Relaxed structures: BaWO4

In BaWO4, every Ba atom was replaced by Zn or Hg. Each began in the structure of BaWO4, and the atoms and the lattice relaxed within its symmetry.

HgWO4 (I41/a), unstable to distortion according to a learned potential, relaxed in HSE06 (VASP):
{"group": "I4_1/a", "origin": 2, "cell": {"a": 5.31, "c": 11.276}, "sites": [["Hg", "4a", 0, 0.25, 0.125], ["O", "16f", 0.1495, 0.0125, 0.7131], ["W", "4b", 0, 0.25, 0.625]]}
